Relaxed structures from a DFT study of Zr on Y's site in YOF (R-3m)

They can include metastable forms and reference structures, such as a clean host or a free molecule. Learned potentials proposed many of the starting structures, and made any amorphous part.

A periodic cell (F22O22Y21Zr, charge +1), relaxed in r2SCAN:
66
Lattice="7.5924 -6.5752 0 -7.5924 -2.1917 6.2998 -1.8981 -7.6711 -6.2998" pbc="T T T"
F -0.027 -8.759 -5.6
Y 3.778 -13.141 -4.594
Y -1.902 -9.876 -4.588
Y 1.886 -9.859 -4.551
O 3.782 -10.987 -3.987
O -0.03 -10.948 -3.975
O -1.903 -7.667 -3.963
O 1.872 -7.652 -3.983
O 0.001 -13.151 -2.281
O -5.701 -9.864 -2.289
O 1.909 -9.865 -2.28
O 5.695 -9.853 -2.3
O -1.894 -9.7 -2.258
O -3.655 -6.654 -2.26
O -0.143 -6.659 -2.263
Zr -1.899 -7.671 -1.855
Y -3.82 -10.957 -1.716
Y 0.021 -10.954 -1.714
Y 3.821 -10.948 -1.717
Y -5.696 -7.691 -1.718
Y 1.905 -7.687 -1.717
Y 5.694 -7.657 -1.748
Y -0.014 -4.375 -1.724
F 1.949 -12.077 -0.725
F -5.702 -12.044 -0.678
F -1.907 -12.002 -0.715
F -7.588 -8.766 -0.676
F -3.785 -8.766 -0.7
F -0.004 -8.762 -0.693
F 3.801 -8.769 -0.687
F -1.895 -5.485 -0.704
F 1.845 -5.508 -0.726
F -0.005 -2.199 -0.682
F -1.899 -7.667 0.569
F -1.902 -14.246 0.683
F -3.817 -10.968 0.711
F 0.021 -10.989 0.678
F -5.696 -7.677 0.682
F 1.919 -7.662 0.698
F 5.712 -7.661 0.696
F -3.779 -4.371 0.694
F -0.001 -4.375 0.688
F 3.759 -4.384 0.686
Y -1.9 -12.057 1.737
Y -7.582 -8.76 1.707
Y -3.792 -8.764 1.726
Y 0 -8.763 1.719
Y 3.801 -8.765 1.744
Y -5.687 -5.481 1.742
Y -1.899 -5.484 1.729
Y 1.891 -5.48 1.75
O -1.893 -9.856 2.273
O 1.899 -9.862 2.287
O -7.588 -6.606 2.312
O -3.788 -6.582 2.284
O -0.011 -6.577 2.285
O 3.818 -6.552 2.32
O -1.87 -3.278 2.321
O -3.799 -8.772 4.005
O -0.003 -8.759 4.005
O -5.702 -5.482 4.006
O -1.909 -5.475 4.012
Y -3.803 -6.577 4.559
Y -0.009 -6.57 4.557
Y -5.706 -3.29 4.556
F -1.909 -7.666 5.63

A periodic cell (F22O22Y21Zr, charge -1), relaxed in r2SCAN:
66
Lattice="7.5924 -6.5752 0 -7.5924 -2.1917 6.2998 -1.8981 -7.6711 -6.2998" pbc="T T T"
F -0.007 -8.762 -5.62
Y -1.903 -9.894 -4.574
Y 1.869 -9.826 -4.562
Y 3.859 -13.103 -4.515
O -0.022 -10.955 -3.99
O 3.716 -10.925 -4.029
O -1.902 -7.77 -4.046
O 1.892 -7.641 -3.999
O -0.022 -13.13 -2.281
O -5.713 -9.866 -2.293
O 1.91 -9.867 -2.298
O 5.691 -9.772 -2.254
O -1.895 -9.703 -2.273
O -3.838 -6.696 -2.199
O 0.043 -6.695 -2.206
Zr -1.897 -7.431 -1.934
Y 3.866 -11.007 -1.777
Y -0.07 -4.426 -1.774
Y -3.776 -10.898 -1.711
Y -0.01 -10.9 -1.715
Y -5.746 -7.692 -1.7
Y 1.947 -7.704 -1.717
Y 5.7 -7.629 -1.724
F -5.691 -12.033 -0.684
F -1.908 -11.996 -0.705
F 1.912 -12.036 -0.695
F -7.613 -8.763 -0.66
F 3.796 -8.775 -0.668
F 1.878 -5.471 -0.697
F 0.005 -2.198 -0.682
F -3.87 -8.803 -0.643
F 0.076 -8.793 -0.638
F -1.899 -5.51 -0.649
F -1.892 -14.213 0.644
F -1.9 -7.664 0.594
F -3.797 -10.972 0.707
F -0.005 -10.979 0.692
F 5.689 -7.664 0.686
F -5.716 -7.644 0.696
F 1.932 -7.636 0.707
F -3.759 -4.378 0.687
F -0.019 -4.397 0.678
F 3.768 -4.375 0.68
Y -3.792 -8.764 1.714
Y -0.021 -8.766 1.703
Y 3.803 -8.742 1.742
Y -5.67 -5.46 1.728
Y 1.913 -5.473 1.741
Y -1.902 -12.114 1.791
Y -7.659 -8.715 1.787
Y -1.898 -5.481 1.752
O -1.898 -9.846 2.287
O 1.894 -9.843 2.278
O -3.78 -6.575 2.294
O -0.007 -6.574 2.287
O 3.807 -6.552 2.316
O -7.524 -6.529 2.284
O -1.892 -3.277 2.319
O 0.003 -8.75 4.009
O -3.781 -8.747 4.02
O -5.692 -5.47 4.007
O -1.9 -5.461 4.019
Y -3.809 -6.56 4.578
Y -0.009 -6.556 4.557
Y -5.708 -3.293 4.566
F -1.892 -7.64 5.648

A periodic cell (F22O22Y21Zr, charge -1, atomic moments summing to 1.5 μB), relaxed in r2SCAN:
66
Lattice="7.5924 -6.5752 0 -7.5924 -2.1917 6.2998 -1.8981 -7.6711 -6.2998" pbc="T T T"
F 0.028 -8.778 -5.621
Y 1.897 -9.852 -4.558
Y 3.814 -13.153 -4.516
Y -1.9 -9.845 -4.536
O -1.887 -7.669 -4.136
O 0.006 -10.958 -4.001
O 3.793 -10.938 -4.003
O 1.914 -7.661 -4.006
O -0.005 -13.142 -2.28
O -5.717 -9.868 -2.282
O -1.887 -9.868 -2.264
O 1.91 -9.858 -2.288
O 5.695 -9.827 -2.28
O 0.026 -6.566 -2.258
O -3.839 -6.548 -2.239
Zr -1.921 -7.644 -1.857
Y 3.812 -10.96 -1.728
Y -3.789 -10.922 -1.734
Y 0 -10.928 -1.726
Y -5.686 -7.672 -1.72
Y 1.883 -7.671 -1.73
Y 5.689 -7.65 -1.721
Y -0.023 -4.395 -1.727
F -5.682 -12.052 -0.682
F -1.904 -12.036 -0.684
F 1.885 -12.033 -0.665
F -7.6 -8.764 -0.667
F -3.8 -8.757 -0.678
F 0.001 -8.756 -0.679
F 3.785 -8.758 -0.675
F -1.899 -5.473 -0.678
F 1.903 -5.465 -0.676
F -0.002 -2.178 -0.671
F -1.902 -7.663 0.649
F -1.893 -14.204 0.678
F -3.793 -10.95 0.691
F -0.009 -10.953 0.695
F -5.7 -7.657 0.695
F 1.899 -7.658 0.693
F 5.667 -7.677 0.681
F -3.796 -4.374 0.694
F 0 -4.376 0.692
F 3.799 -4.38 0.694
Y -1.901 -12.052 1.744
Y -3.787 -8.751 1.72
Y -0.014 -8.75 1.713
Y 3.799 -8.756 1.744
Y -5.695 -5.468 1.741
Y -1.897 -5.483 1.722
Y 1.9 -5.469 1.745
Y -7.6 -8.761 1.767
O 1.884 -9.851 2.292
O -1.901 -9.845 2.297
O -7.587 -6.551 2.301
O -3.796 -6.564 2.298
O -0.002 -6.568 2.295
O 3.781 -6.57 2.303
O -1.907 -3.293 2.295
O -3.792 -8.752 4.012
O -0.005 -8.753 4.009
O -5.694 -5.472 4.017
O -1.895 -5.474 4.009
Y -3.795 -6.563 4.577
Y 0 -6.558 4.578
Y -5.708 -3.282 4.575
F -1.895 -7.658 5.636

A periodic cell (F22O22Y21Zr, charge -3, atomic moments summing to 1.5 μB), relaxed in r2SCAN:
66
Lattice="7.5924 -6.5752 0 -7.5924 -2.1917 6.2998 -1.8981 -7.6711 -6.2998" pbc="T T T"
F 0.102 -8.837 -5.718
Y -1.93 -9.906 -4.58
Y 1.875 -9.84 -4.595
Y 3.907 -13.155 -4.42
O -1.75 -7.793 -4.314
O 3.705 -10.898 -4.069
O -0.016 -10.966 -4.013
O 1.911 -7.65 -4.022
O -0.03 -13.135 -2.278
O -5.762 -9.896 -2.268
O 1.899 -9.861 -2.343
O -1.81 -9.777 -2.297
O 0.007 -6.743 -2.26
O 5.697 -9.765 -2.226
Zr -2.135 -7.458 -2.187
O -4.027 -6.473 -2.084
Y 3.835 -10.94 -1.772
Y -3.757 -10.833 -1.765
Y -0.126 -4.516 -1.791
Y -0.003 -10.908 -1.725
Y -5.732 -7.704 -1.729
Y 1.885 -7.705 -1.732
Y 5.685 -7.628 -1.708
F -5.618 -12.056 -0.733
F -1.927 -11.991 -0.731
F -7.623 -8.771 -0.67
F 3.757 -8.764 -0.668
F 1.838 -5.501 -0.718
F -0.014 -2.189 -0.669
F 1.79 -11.947 -0.596
F 0.214 -8.895 -0.555
F -3.802 -8.746 -0.646
F -1.927 -5.56 -0.646
F -1.876 -14.166 0.607
F 3.714 -4.365 0.641
F -3.786 -10.93 0.674
F 5.64 -7.695 0.651
F -5.694 -7.647 0.666
F 1.937 -7.624 0.723
F -3.775 -4.374 0.683
F -0.032 -4.415 0.652
F -0.097 -10.993 0.766
F -1.896 -7.698 0.785
Y -3.782 -8.769 1.725
Y -0.035 -8.78 1.718
Y -1.909 -5.523 1.73
Y 1.898 -5.471 1.735
Y -5.681 -5.446 1.735
Y -1.906 -12.15 1.813
Y -7.619 -8.71 1.754
Y 3.832 -8.712 1.771
O -1.923 -9.87 2.332
O 1.889 -9.846 2.278
O -3.817 -6.57 2.304
O 0.006 -6.576 2.294
O -7.5 -6.536 2.284
O 3.74 -6.532 2.295
O -1.906 -3.348 2.284
O -0.008 -8.752 4.016
O -3.801 -8.742 4.027
O -5.707 -5.484 4.034
O -1.896 -5.482 3.995
Y -3.812 -6.554 4.583
Y -0.018 -6.549 4.564
Y -5.729 -3.318 4.569
F -1.894 -7.644 5.65

A periodic cell (F22O22Y21Zr, charge -2, atomic moments summing to 0.8 μB), relaxed in r2SCAN:
66
Lattice="7.5924 -6.5752 0 -7.5924 -2.1917 6.2998 -1.8981 -7.6711 -6.2998" pbc="T T T"
F 0.06 -8.813 -5.68
Y -1.911 -9.894 -4.578
Y 1.871 -9.839 -4.579
Y 3.888 -13.14 -4.446
O -1.813 -7.773 -4.224
O 3.718 -10.902 -4.053
O -0.017 -10.967 -4.004
O 1.899 -7.649 -4.014
O -0.033 -13.138 -2.284
O -5.729 -9.882 -2.282
O 1.891 -9.861 -2.319
O -1.861 -9.768 -2.289
O 5.697 -9.773 -2.249
O 0.001 -6.699 -2.244
O -3.956 -6.536 -2.112
Zr -2.03 -7.519 -2.001
Y 3.838 -10.964 -1.777
Y -0.094 -4.469 -1.78
Y -3.773 -10.89 -1.74
Y -0.009 -10.914 -1.724
Y -5.741 -7.687 -1.718
Y 1.894 -7.696 -1.733
Y 5.686 -7.631 -1.717
F -5.65 -12.058 -0.712
F -1.922 -12.001 -0.719
F -7.622 -8.77 -0.668
F -3.803 -8.762 -0.691
F 3.767 -8.766 -0.679
F -1.912 -5.525 -0.664
F 1.858 -5.49 -0.707
F -0.01 -2.19 -0.677
F 1.82 -11.983 -0.637
F 0.104 -8.832 -0.616
F -1.888 -14.184 0.625
F -0.064 -10.978 0.73
F -3.799 -10.935 0.678
F -5.694 -7.657 0.671
F -1.901 -7.683 0.662
F 5.65 -7.69 0.673
F 1.92 -7.641 0.706
F -3.776 -4.378 0.679
F -0.022 -4.404 0.664
F 3.749 -4.383 0.668
Y -3.793 -8.765 1.716
Y -0.034 -8.772 1.705
Y 3.805 -8.737 1.747
Y -5.681 -5.457 1.729
Y -1.906 -5.503 1.726
Y 1.903 -5.478 1.736
Y -1.907 -12.124 1.792
Y -7.644 -8.724 1.772
O -1.919 -9.851 2.307
O 1.884 -9.849 2.276
O -3.799 -6.572 2.294
O -0.008 -6.578 2.285
O 3.769 -6.561 2.307
O -7.521 -6.536 2.28
O -1.906 -3.309 2.298
O -0.006 -8.757 4.007
O -3.8 -8.746 4.016
O -5.7 -5.479 4.021
O -1.899 -5.479 3.999
Y -3.809 -6.563 4.58
Y -0.018 -6.561 4.561
Y -5.719 -3.306 4.567
F -1.897 -7.65 5.652

A periodic cell (F22O22Y21Zr, atomic moments summing to 0.7 μB), relaxed in r2SCAN:
66
Lattice="7.5924 -6.5752 0 -7.5924 -2.1917 6.2998 -1.8981 -7.6711 -6.2998" pbc="T T T"
F -0.005 -8.762 -5.609
Y 3.802 -13.14 -4.554
Y -1.901 -9.864 -4.57
Y 1.89 -9.848 -4.559
O 3.777 -10.968 -3.994
O -0.018 -10.945 -3.987
O -1.904 -7.698 -4.019
O 1.896 -7.65 -3.999
O -0.014 -13.133 -2.279
O -5.711 -9.859 -2.293
O 1.912 -9.863 -2.294
O 5.692 -9.832 -2.285
O -1.896 -9.703 -2.281
O -3.79 -6.655 -2.231
O -0.007 -6.659 -2.237
Zr -1.899 -7.531 -1.856
Y 3.817 -10.971 -1.733
Y -3.79 -10.91 -1.72
Y -0.008 -10.911 -1.72
Y -5.721 -7.682 -1.708
Y 1.926 -7.687 -1.718
Y 5.698 -7.649 -1.734
Y -0.019 -4.393 -1.732
F -5.692 -12.033 -0.682
F -1.909 -11.995 -0.711
F 1.911 -12.04 -0.697
F -7.604 -8.764 -0.664
F -3.84 -8.777 -0.662
F 0.047 -8.774 -0.659
F 3.797 -8.776 -0.677
F -1.896 -5.485 -0.684
F 1.879 -5.477 -0.699
F -0.001 -2.195 -0.684
F -1.899 -7.651 0.593
F -1.894 -14.218 0.68
F -3.799 -10.973 0.711
F -0.002 -10.986 0.694
F 5.691 -7.664 0.686
F -5.718 -7.65 0.697
F 1.927 -7.643 0.704
F -3.776 -4.377 0.695
F -0.008 -4.381 0.687
F 3.777 -4.375 0.689
Y -7.603 -8.756 1.748
Y -3.788 -8.755 1.716
Y -0.01 -8.755 1.71
Y 3.798 -8.753 1.743
Y -5.691 -5.472 1.739
Y -1.899 -5.474 1.744
Y 1.899 -5.47 1.748
Y -1.9 -12.057 1.751
O 1.892 -9.852 2.283
O -1.895 -9.844 2.283
O -7.581 -6.579 2.315
O -3.789 -6.571 2.292
O -0.008 -6.57 2.29
O 3.803 -6.552 2.314
O -1.886 -3.273 2.315
O -3.784 -8.756 4.014
O -0.002 -8.751 4.01
O -5.698 -5.474 4.01
O -1.902 -5.462 4.017
Y -3.8 -6.563 4.57
Y -0.008 -6.558 4.564
Y -5.706 -3.285 4.563
F -1.897 -7.651 5.642

A periodic cell (F22O22Y21Zr, charge -2, atomic moments summing to 0.6 μB), relaxed in r2SCAN:
66
Lattice="7.5924 -6.5752 0 -7.5924 -2.1917 6.2998 -1.8981 -7.6711 -6.2998" pbc="T T T"
F -0.007 -8.753 -5.634
Y 1.895 -9.824 -4.582
Y 3.862 -13.129 -4.526
Y -1.9 -9.964 -4.543
O 3.72 -10.952 -4.032
O 0.056 -10.922 -4.044
O -1.899 -7.793 -4.049
O 1.899 -7.643 -4.009
O 0.041 -13.173 -2.265
O -5.721 -9.889 -2.309
O 1.913 -9.882 -2.304
O 5.689 -9.776 -2.256
O -1.895 -9.628 -2.249
O -3.818 -6.716 -2.197
O 0.054 -6.699 -2.22
Zr -1.88 -7.436 -1.928
Y 3.861 -11.021 -1.78
Y -3.72 -10.945 -1.766
Y -0.064 -10.944 -1.77
Y -0.073 -4.436 -1.796
Y -5.722 -7.728 -1.705
Y 1.947 -7.729 -1.726
Y 5.714 -7.629 -1.725
F 1.924 -12.053 -0.702
F -5.698 -12.039 -0.683
F -7.61 -8.768 -0.668
F 0.078 -8.8 -0.659
F 3.795 -8.785 -0.678
F 1.868 -5.48 -0.707
F 0.004 -2.207 -0.682
F -1.905 -12.023 -0.644
F -3.905 -8.859 -0.634
F -1.892 -5.508 -0.646
F -1.913 -7.689 0.544
F -1.893 -14.234 0.631
F -0.014 -4.406 0.628
F -3.777 -10.997 0.71
F 0 -10.995 0.666
F -5.713 -7.655 0.693
F 5.684 -7.661 0.669
F 1.926 -7.635 0.687
F -3.768 -4.391 0.67
F 3.777 -4.402 0.661
Y -3.785 -8.769 1.7
Y -0.023 -8.798 1.686
Y 3.776 -8.729 1.727
Y -5.658 -5.472 1.708
Y -1.902 -12.138 1.791
Y -7.668 -8.731 1.77
Y -1.855 -5.448 1.78
Y 1.864 -5.448 1.768
O -0.017 -6.651 2.246
O -1.899 -9.86 2.281
O 1.886 -9.86 2.262
O -3.773 -6.587 2.28
O 3.806 -6.551 2.312
O -7.516 -6.538 2.263
O -1.971 -3.242 2.266
O -3.781 -8.766 4.014
O 0.009 -8.756 4
O -5.698 -5.476 3.993
O -1.969 -5.502 4.041
Y -0.011 -6.503 4.512
Y -3.831 -6.581 4.577
Y -5.708 -3.297 4.562
F -1.883 -7.653 5.634

A periodic cell (F22O22Y21Zr, charge -3), relaxed in r2SCAN:
66
Lattice="7.5924 -6.5752 0 -7.5924 -2.1917 6.2998 -1.8981 -7.6711 -6.2998" pbc="T T T"
F 0.001 -8.79 -5.619
Y 1.906 -9.86 -4.562
Y 3.815 -13.25 -4.492
Y -1.987 -9.847 -4.531
O -1.784 -7.633 -4.055
O 3.777 -10.996 -3.992
O 0.013 -10.926 -3.974
O 1.881 -7.672 -3.987
O 0.014 -13.173 -2.284
O -5.759 -9.894 -2.261
O 1.916 -9.862 -2.271
O 5.703 -9.842 -2.323
O -0.164 -6.65 -2.263
O -1.769 -9.862 -2.214
O 3.657 -6.634 -2.225
O -3.671 -6.474 -2.17
Zr -2.092 -7.814 -1.933
Y -3.798 -10.858 -1.769
Y -5.624 -7.712 -1.759
Y 0.055 -11.013 -1.705
Y 3.84 -10.881 -1.687
Y 1.8 -7.69 -1.7
Y -0.036 -4.399 -1.706
F -5.692 -12.054 -0.669
F 1.924 -12.083 -0.704
F -1.887 -12.043 -0.68
F -7.561 -8.764 -0.662
F 3.829 -8.755 -0.666
F 1.818 -5.508 -0.695
F -0.036 -2.203 -0.668
F -3.772 -8.766 -0.634
F 0.022 -8.824 -0.62
F -1.885 -5.297 -0.578
F -1.921 -7.644 0.475
F -1.897 -14.267 0.664
F -3.82 -10.975 0.686
F 0.015 -11.028 0.679
F -5.672 -7.674 0.667
F 1.936 -7.677 0.684
F 5.698 -7.666 0.651
F 3.779 -4.379 0.658
F -3.878 -4.339 0.688
F 0.061 -4.321 0.71
Y -1.917 -12.119 1.71
Y -7.536 -8.76 1.706
Y 1.918 -5.426 1.729
Y -3.686 -8.694 1.817
Y -0.102 -8.7 1.783
Y 3.834 -8.747 1.774
Y -1.902 -5.616 1.781
Y -5.734 -5.431 1.754
O -1.895 -9.993 2.2
O -3.909 -6.5 2.239
O 0.101 -6.513 2.225
O 1.875 -9.842 2.306
O -7.596 -6.614 2.313
O 3.757 -6.525 2.284
O -1.913 -3.377 2.261
O -5.713 -5.509 4.026
O 0.092 -8.815 4.071
O -1.889 -5.351 4.067
Y -1.911 -9.732 4.472
Y -3.687 -6.625 4.501
Y -0.094 -6.622 4.496
Y -5.696 -3.34 4.586
F -1.909 -7.676 5.715

A periodic cell (F22O22Y21Zr, charge -3), relaxed in r2SCAN:
66
Lattice="7.5924 -6.5752 0 -7.5924 -2.1917 6.2998 -1.8981 -7.6711 -6.2998" pbc="T T T"
F -0.066 -8.735 -5.599
Y 3.793 -13.154 -4.613
Y 1.934 -9.876 -4.594
Y -1.901 -9.968 -4.503
O 0.1 -10.895 -4.058
O 1.893 -7.77 -4.075
O 3.801 -11.002 -3.995
O -1.921 -7.658 -3.938
O -5.709 -9.852 -2.31
O 1.919 -9.856 -2.292
O 5.682 -9.851 -2.289
O -3.705 -6.613 -2.259
O 0.083 -13.203 -2.236
O -1.929 -9.661 -2.178
O -0.202 -6.642 -2.187
Y -3.735 -11.018 -1.801
Y -0.069 -10.991 -1.788
Zr -1.934 -7.651 -1.832
Y 1.882 -7.576 -1.8
Y 0.085 -4.421 -1.817
Y 3.791 -10.923 -1.704
Y -5.667 -7.701 -1.745
Y 5.744 -7.667 -1.727
F 1.93 -12.068 -0.715
F -5.71 -11.995 -0.663
F -3.832 -8.766 -0.684
F 0.012 -8.759 -0.724
F 3.807 -8.757 -0.671
F -1.924 -5.455 -0.668
F -0.009 -2.186 -0.678
F -1.911 -12.044 -0.619
F -7.568 -8.746 -0.65
F 1.854 -5.487 -0.602
F -1.905 -7.7 0.514
F 0 -10.96 0.634
F -5.698 -7.653 0.623
F 0.003 -4.35 0.602
F 3.801 -4.389 0.638
F -1.915 -14.27 0.67
F -3.779 -10.956 0.67
F 1.894 -7.661 0.661
F 5.713 -7.641 0.686
F -3.839 -4.357 0.672
Y -1.945 -12.014 1.746
Y -0.014 -8.802 1.685
Y 3.724 -8.733 1.717
Y -7.508 -8.702 1.788
Y -3.881 -8.698 1.778
Y -5.684 -5.568 1.786
Y -1.808 -5.393 1.767
Y 1.784 -5.411 1.814
O -0.031 -6.679 2.222
O -7.711 -6.5 2.221
O -3.689 -6.519 2.218
O -2.019 -3.198 2.231
O 1.869 -9.862 2.286
O -1.905 -9.833 2.28
O 3.804 -6.53 2.29
O -3.712 -8.83 4.049
O 0.002 -8.732 4.001
O -5.697 -5.351 4.048
O -2.026 -5.533 4.056
Y -3.922 -6.641 4.507
Y -0.037 -6.457 4.501
Y -5.705 -3.222 4.59
F -1.894 -7.679 5.626

A periodic cell (F22O22Y21Zr, charge -3, atomic moments summing to 1.5 μB), relaxed in r2SCAN:
66
Lattice="7.5924 -6.5752 0 -7.5924 -2.1917 6.2998 -1.8981 -7.6711 -6.2998" pbc="T T T"
F 0.031 -8.789 -5.613
Y 1.908 -9.847 -4.558
Y 3.817 -13.173 -4.501
Y -1.923 -9.866 -4.543
O -1.882 -7.679 -4.145
O 0.01 -10.952 -4.005
O 3.789 -10.958 -3.992
O 1.906 -7.677 -4.004
O 0.008 -13.149 -2.28
O -5.71 -9.861 -2.277
O -1.883 -9.895 -2.265
O 1.908 -9.889 -2.277
O 5.702 -9.846 -2.278
O 0.012 -6.551 -2.264
O -3.836 -6.55 -2.237
O 3.68 -6.639 -2.23
Zr -1.912 -7.675 -1.848
Y -0.008 -10.961 -1.721
Y 3.835 -10.957 -1.708
Y -3.792 -10.896 -1.721
Y -5.697 -7.678 -1.707
Y 1.837 -7.702 -1.715
Y -0.017 -4.383 -1.71
F -5.696 -12.067 -0.668
F -1.884 -12.051 -0.668
F 1.889 -12.052 -0.665
F -7.588 -8.773 -0.656
F -0.037 -8.764 -0.681
F 3.791 -8.786 -0.672
F -3.791 -8.75 -0.662
F -1.899 -5.479 -0.67
F 1.894 -5.464 -0.655
F 0.003 -2.19 -0.653
F -1.9 -7.664 0.562
F -1.906 -14.243 0.666
F -3.815 -10.974 0.679
F 0.006 -10.954 0.673
F -5.712 -7.677 0.684
F 1.906 -7.683 0.675
F 5.667 -7.683 0.674
F -3.803 -4.375 0.68
F -0.004 -4.364 0.689
F 3.825 -4.383 0.694
Y -1.905 -12.107 1.729
Y 3.795 -8.781 1.731
Y 1.943 -5.457 1.728
Y -5.738 -5.441 1.742
Y -7.581 -8.779 1.755
Y -3.691 -8.7 1.795
Y -0.117 -8.697 1.792
Y -1.898 -5.603 1.794
O -1.906 -9.992 2.233
O -3.911 -6.507 2.241
O 0.113 -6.507 2.238
O 1.893 -9.85 2.296
O -7.597 -6.58 2.295
O 3.796 -6.587 2.304
O -1.917 -3.296 2.293
O -5.704 -5.497 4.019
O 0.102 -8.829 4.062
O -1.892 -5.354 4.068
Y -1.906 -9.745 4.499
Y -3.696 -6.637 4.497
Y -0.096 -6.63 4.501
Y -5.67 -3.328 4.577
F -1.9 -7.675 5.704

A periodic cell (F22O22Y21Zr, charge -2, atomic moments summing to 0.6 μB), relaxed in r2SCAN:
66
Lattice="7.5924 -6.5752 0 -7.5924 -2.1917 6.2998 -1.8981 -7.6711 -6.2998" pbc="T T T"
F -0.001 -8.787 -5.617
Y 1.902 -9.865 -4.564
Y 3.808 -13.243 -4.503
Y -1.977 -9.843 -4.525
O -1.792 -7.627 -4.052
O 3.782 -10.987 -3.996
O 0.009 -10.934 -3.976
O 1.893 -7.665 -3.989
O 0.008 -13.175 -2.28
O -5.763 -9.903 -2.257
O 1.915 -9.856 -2.281
O 5.7 -9.835 -2.32
O -0.152 -6.653 -2.265
O -1.77 -9.857 -2.212
O 3.708 -6.611 -2.248
O -3.679 -6.477 -2.183
Zr -2.093 -7.81 -1.933
Y -3.796 -10.872 -1.774
Y -5.616 -7.716 -1.765
Y 5.683 -7.594 -1.79
Y 0.056 -11.002 -1.707
Y 3.829 -10.89 -1.695
Y 1.82 -7.682 -1.705
Y -0.038 -4.409 -1.71
F -5.69 -12.06 -0.675
F 1.926 -12.077 -0.701
F -1.894 -12.041 -0.685
F -7.573 -8.763 -0.665
F 3.815 -8.751 -0.669
F 1.834 -5.505 -0.705
F -0.036 -2.202 -0.671
F -3.771 -8.767 -0.638
F 0.043 -8.824 -0.626
F -1.889 -5.319 -0.601
F -1.914 -7.653 0.505
F 5.696 -7.668 0.649
F -1.897 -14.254 0.668
F -3.815 -10.963 0.69
F 0.013 -11.019 0.691
F -5.666 -7.673 0.673
F 1.925 -7.67 0.693
F -3.86 -4.351 0.7
F 3.77 -4.382 0.662
F 0.047 -4.343 0.709
Y -1.915 -12.098 1.716
Y -7.543 -8.757 1.713
Y -0.052 -8.728 1.75
Y 1.897 -5.438 1.737
Y -3.732 -8.724 1.788
Y 3.841 -8.74 1.783
Y -1.902 -5.572 1.75
Y -5.716 -5.447 1.751
O -1.896 -9.941 2.232
O 1.871 -9.847 2.305
O -7.594 -6.605 2.314
O -3.868 -6.53 2.267
O 0.057 -6.545 2.255
O 3.747 -6.523 2.282
O -1.906 -3.381 2.262
O 0.047 -8.79 4.047
O -5.708 -5.503 4.025
O -1.892 -5.407 4.045
Y -3.737 -6.594 4.537
Y -0.045 -6.592 4.534
Y -5.712 -3.324 4.586
F -1.91 -7.673 5.682
